Computed properties of Ni2AuSb (Fm-3m)

Ni2AuSb was derived from Ni2AuSn (Fm-3m; itself made from Ni2CuSn by substitution) by replacing Sn by Sb.

Method
GPAW relaxed the cell in PBEsol, with GPAW's PBE PAW data sets, plane waves to 600 eV, Gaussian smearing of 0.1 eV. A copy was also relaxed with the machine-learned potential MACE-MPA-0 and BLYP (VASP).

Computing times, on virtual CPUs of a shared server
Method | k-points | One run
PBEsol (GPAW) | 10×10×10 | 69 s on 2 CPUs
BLYP (VASP) | 10×10×10 | not given
SCAN (VASP) | 10×10×10 | not given
MACE-MPA-0 | n/a | under 1 s on 1 CPU
One run is the wall time to compute the 4-atom cell from scratch, at fixed geometry with those k-points, plus any analysis of its bands, orbitals and charges, which differs between methods.

A machine-learned potential finds that this structure, once disturbed, distorts and gains at least 5 meV per atom. The density of states is a broadened average over interpolated bands, and can be 20% or more from the value at the Fermi level itself. The properties listed below are for a state with no moment on Ni. The Fermi velocity is from interpolated bands, which at times puts it 10 to 20% too low.

Structure
data_Ni2AuSb
_symmetry_space_group_name_H-M 'Fm-3m'
_symmetry_Int_Tables_number 225
_cell_length_a 6.148
_cell_length_b 6.148
_cell_length_c 6.148
_cell_angle_alpha 90
_cell_angle_beta 90
_cell_angle_gamma 90
loop_
_atom_site_label
_atom_site_fract_x
_atom_site_fract_y
_atom_site_fract_z
Ni1 0.25 0.25 0.25
Sb1 0 0 0.5
Au1 0 0 0

Properties
Property | PBEsol | MACE-MPA-0 | BLYP
Formation energy (eV/atom) | −0.055 | −0.029 | 0.077
Volume per atom (Å³) | 14.52 | 15.11 | 16.39
Bulk modulus (GPa) | n/a | 137 | n/a
Density of states at E_F (states/eV per atom) | 0.60 | n/a | 0.60
Mean Fermi velocity (10⁵ m/s) | 5.3 | n/a | 5.0

It has no band gap in PBEsol, and the states at the Fermi level are mainly Ni d.

Stability
At 0 K, MACE-MPA-0 finds it unstable, with imaginary vibration in a supercell of 32 atoms (down to 36i cm⁻¹).